Relaxed structures: W2SSeTe2

In W2SSeTe2, one Se atom in 4 was replaced by Br or Bi. All runs used one cell of 24 atoms, in which the atoms and the lattice relaxed.

Br substituting for Se in W2SSeTe2 (P3m1), 1 in 4, relaxed in r2SCAN+D3(BJ) (VASP):
{"group": "P3m1", "cell": {"a": 6.75, "c": 13.471}, "sites": [["Br", "1a", 0, 0, 0.8912], ["S", "1c", "2/3", "1/3", 0.1186], ["S", "3d", 0.1668, 0.3335, 0.1185], ["Se", "3d", 0.5012, 0.0024, 0.8908], ["Te", "1a", 0, 0, 0.6341], ["Te", "1c", "2/3", "1/3", 0.3672], ["Te", "3d", 0.1666, 0.3332, 0.3674], ["Te", "3d", 0.5003, 0.0006, 0.6261], ["W", "1a", 0, 0, 0.227], ["W", "1c", "2/3", "1/3", 0.7679], ["W", "3d", 0.1748, 0.3497, 0.7681], ["W", "3d", 0.5, 0, 0.2271]]}

Br substituting for Se in W2SSeTe2 (P3m1), 1 in 4, relaxed in rev-vdW-DF2 (VASP):
{"group": "P3m1", "cell": {"a": 6.752, "c": 13.466}, "sites": [["Br", "1a", 0, 0, 0.8915], ["S", "1c", "2/3", "1/3", 0.1177], ["S", "3d", 0.1668, 0.3335, 0.1176], ["Se", "3d", 0.5012, 0.0023, 0.8923], ["Te", "1a", 0, 0, 0.6315], ["Te", "1c", "2/3", "1/3", 0.3693], ["Te", "3d", 0.1666, 0.3331, 0.3695], ["Te", "3d", 0.5002, 0.0005, 0.6239], ["W", "1a", 0, 0, 0.2273], ["W", "1c", "2/3", "1/3", 0.7675], ["W", "3d", 0, 0.5, 0.2274], ["W", "3d", 0.1744, 0.3488, 0.7677]]}

Bi substituting for Se in W2SSeTe2 (P3m1), 1 in 4, relaxed in r2SCAN+D3(BJ) (VASP):
{"group": "P3m1", "cell": {"a": 6.771, "c": 13.618}, "sites": [["Bi", "1a", 0, 0, 0.9144], ["S", "1c", "2/3", "1/3", 0.123], ["S", "3d", 0.1669, 0.3338, 0.1239], ["Se", "3d", 0.5008, 0.0016, 0.8813], ["Te", "1a", 0, 0, 0.6272], ["Te", "1c", "2/3", "1/3", 0.3689], ["Te", "3d", 0.1666, 0.3333, 0.3688], ["Te", "3d", 0.5002, 0.0004, 0.6246], ["W", "1a", 0, 0, 0.2306], ["W", "1c", "2/3", "1/3", 0.7633], ["W", "3d", 0.167, 0.334, 0.7619], ["W", "3d", 0.5002, 0.0005, 0.2304]]}
